Relaxed structures: Zr6NO

One point defect at a time was put into Zr6NO: N vacancy; O vacancy; Zr vacancy. The perfect cell has 32 atoms. Its lattice was held, and the atoms relaxed.

Zr6NO (R-3), relaxed in r2SCAN:
{"group": "R-3", "cell": {"a": 5.657, "c": 15.697}, "sites": [["N", "3b", 0, 0, 0.5], ["O", "3a", 0, 0, 0], ["Zr", "18f", 0.0033, 0.6561, 0.2495]]}

Zr6NO (R-3), relaxed in r2SCAN+rVV10:
{"group": "R-3", "cell": {"a": 5.642, "c": 15.653}, "sites": [["N", "3b", 0, 0, 0.5], ["O", "3a", 0, 0, 0], ["Zr", "18f", 0.0031, 0.6566, 0.2495]]}

A neutral N vacancy in Zr6NO (R-3), 32-atom cell, relaxed in r2SCAN:
{"group": "R-3", "cell": {"a": 11.314, "c": 15.697}, "sites": [["N", "9d", 0, 0.5, 0.5], ["O", "3a", 0, 0, 0], ["O", "9e", 0, 0.5, 0], ["Zr", "18f", 0.0004, 0.8271, 0.7516], ["Zr", "18f", 0.0005, 0.8328, 0.4177], ["Zr", "18f", 0.0005, 0.3273, 0.7507], ["Zr", "18f", 0.0081, 0.1689, 0.9161]]}

A neutral N vacancy in Zr6NO (R-3), 32-atom cell, relaxed in PBEsol:
{"group": "R-3", "cell": {"a": 11.195, "c": 15.528}, "sites": [["N", "9d", 0, 0.5, 0.5], ["O", "3a", 0, 0, 0], ["O", "9e", 0, 0.5, 0], ["Zr", "18f", 0.0005, 0.8331, 0.4176], ["Zr", "18f", 0.0005, 0.3276, 0.7504], ["Zr", "18f", 0.0005, 0.8275, 0.7514], ["Zr", "18f", 0.0071, 0.1686, 0.9161]]}

A neutral N vacancy in Zr6NO (R-3), 32-atom cell, relaxed in r2SCAN+rVV10:
{"group": "R-3", "cell": {"a": 11.283, "c": 15.653}, "sites": [["N", "9d", 0, 0.5, 0.5], ["O", "3a", 0, 0, 0], ["O", "9e", 0, 0.5, 0], ["Zr", "18f", 0.0003, 0.8274, 0.7515], ["Zr", "18f", 0.0004, 0.8328, 0.4177], ["Zr", "18f", 0.0005, 0.3275, 0.7506], ["Zr", "18f", 0.0078, 0.1688, 0.9161]]}

A neutral O vacancy in Zr6NO (R-3), 32-atom cell, relaxed in r2SCAN:
{"group": "R-3", "cell": {"a": 11.314, "c": 15.697}, "sites": [["N", "3b", 0, 0, 0.5], ["N", "9d", 0, 0.5, 0.5], ["O", "9e", 0, 0.5, 0], ["Zr", "18f", 0.0022, 0.1697, 0.9165], ["Zr", "18f", 0.0027, 0.8279, 0.7496], ["Zr", "18f", 0.0027, 0.3285, 0.7505], ["Zr", "18f", 0.0064, 0.8409, 0.4171]]}

A neutral O vacancy in Zr6NO (R-3), 32-atom cell, relaxed in PBEsol:
{"group": "R-3", "cell": {"a": 11.195, "c": 15.528}, "sites": [["N", "3b", 0, 0, 0.5], ["N", "9d", 0, 0.5, 0.5], ["O", "9e", 0, 0.5, 0], ["Zr", "18f", 0.002, 0.1693, 0.9165], ["Zr", "18f", 0.0023, 0.8282, 0.7497], ["Zr", "18f", 0.0026, 0.3288, 0.7506], ["Zr", "18f", 0.0055, 0.8401, 0.417]]}

A neutral O vacancy in Zr6NO (R-3), 32-atom cell, relaxed in r2SCAN+rVV10:
{"group": "R-3", "cell": {"a": 11.283, "c": 15.653}, "sites": [["N", "3b", 0, 0, 0.5], ["N", "9d", 0, 0.5, 0.5], ["O", "9e", 0, 0.5, 0], ["Zr", "18f", 0.002, 0.1695, 0.9166], ["Zr", "18f", 0.0025, 0.3287, 0.7505], ["Zr", "18f", 0.0026, 0.8282, 0.7496], ["Zr", "18f", 0.0061, 0.8406, 0.417]]}

A neutral Zr vacancy in Zr6NO (R-3), 32-atom cell, relaxed in r2SCAN:
31
Lattice="0 6.5322 5.2322 -5.6571 3.2661 -5.2322 -5.6571 -3.2661 5.2322" pbc="T T T"
Zr -7.646 3.255 -1.396
Zr -4.684 1.604 -1.332
Zr -4.715 4.955 -1.297
O -8.454 4.822 0.023
O -2.859 4.915 0.02
Zr -3.83 -0.113 1.295
Zr -9.499 -0.039 1.314
Zr -0.918 1.651 1.325
Zr -9.519 3.286 1.331
Zr -3.844 3.36 1.348
Zr -6.593 4.748 1.342
Zr -3.69 6.586 1.314
Zr -6.646 8.198 1.326
N -8.461 -1.555 2.595
N -0.017 3.276 2.619
N -5.601 3.277 2.666
Zr -4.703 -1.67 3.897
Zr -4.707 1.686 3.92
Zr -7.452 3.17 3.873
Zr -1.82 3.197 3.944
Zr -10.416 4.886 3.913
Zr -4.693 4.903 3.926
Zr -7.492 6.644 3.947
Zr -1.855 6.621 3.892
Zr -7.632 -0.016 3.98
O -5.612 6.508 5.174
O -0.022 6.524 5.231
Zr -6.62 1.586 6.536
Zr -3.686 3.247 6.547
Zr -6.628 5.009 6.529
N -2.864 4.879 7.828

A neutral Zr vacancy in Zr6NO (R-3), 32-atom cell, relaxed in PBEsol:
31
Lattice="0 6.4632 5.1761 -5.5973 3.2316 -5.1761 -5.5973 -3.2316 5.1761" pbc="T T T"
Zr -7.558 3.219 -1.377
Zr -4.636 1.597 -1.297
Zr -4.663 4.906 -1.279
O -8.378 4.786 0.011
O -2.822 4.867 0.021
Zr -3.782 -0.105 1.277
Zr -9.392 -0.033 1.307
Zr -0.908 1.633 1.309
Zr -9.408 3.245 1.307
Zr -3.792 3.314 1.335
Zr -6.532 4.682 1.317
Zr -3.66 6.516 1.305
Zr -6.571 8.103 1.306
N -8.382 -1.552 2.577
N -5.552 3.233 2.629
N -0.011 3.242 2.589
Zr -7.377 3.147 3.84
Zr -4.651 -1.657 3.852
Zr -7.543 -0.012 3.934
Zr -4.658 1.657 3.863
Zr -1.808 3.165 3.896
Zr -10.294 4.835 3.873
Zr -4.644 4.853 3.883
Zr -1.841 6.548 3.858
Zr -7.415 6.565 3.902
O -5.564 6.452 5.129
O -0.015 6.455 5.177
Zr -6.545 1.579 6.471
Zr -3.657 3.209 6.471
Zr -6.566 4.972 6.466
N -2.827 4.824 7.742

A neutral Zr vacancy in Zr6NO (R-3), 32-atom cell, relaxed in r2SCAN+rVV10:
31
Lattice="0 6.5145 5.2175 -5.6417 3.2572 -5.2175 -5.6417 -3.2572 5.2175" pbc="T T T"
Zr -7.621 3.245 -1.389
Zr -4.674 1.603 -1.325
Zr -4.703 4.94 -1.292
O -8.433 4.81 0.021
O -2.85 4.902 0.02
Zr -3.819 -0.108 1.291
Zr -9.47 -0.034 1.311
Zr -0.917 1.646 1.321
Zr -9.489 3.273 1.326
Zr -3.832 3.346 1.343
Zr -6.575 4.736 1.336
Zr -3.684 6.568 1.311
Zr -6.626 8.172 1.322
N -8.439 -1.552 2.589
N -0.016 3.267 2.611
N -5.588 3.265 2.656
Zr -4.692 -1.664 3.887
Zr -4.695 1.677 3.907
Zr -7.434 3.163 3.862
Zr -1.818 3.191 3.933
Zr -10.383 4.873 3.903
Zr -4.679 4.89 3.915
Zr -7.473 6.624 3.938
Zr -1.852 6.6 3.883
Zr -7.607 -0.014 3.968
O -5.599 6.494 5.162
O -0.021 6.507 5.217
Zr -6.601 1.585 6.517
Zr -3.68 3.238 6.527
Zr -6.609 4.995 6.511
N -2.855 4.866 7.806
